Relaxed structures: Sn2GeSi

In Sn2GeSi, every Si atom was replaced by C or Pb. Each began in the structure of Sn2GeSi, and the atoms and the lattice relaxed within its symmetry.

Sn2GePb (P3m1), relaxed in PBE (VASP):
{"group": "P3m1", "cell": {"a": 4.585, "c": 7.659}, "sites": [["Ge", "1c", "2/3", "1/3", 0.438], ["Pb", "1a", 0, 0, 0.9322], ["Sn", "1a", 0, 0, 0.5449], ["Sn", "1c", "2/3", "1/3", 0.0849]]}
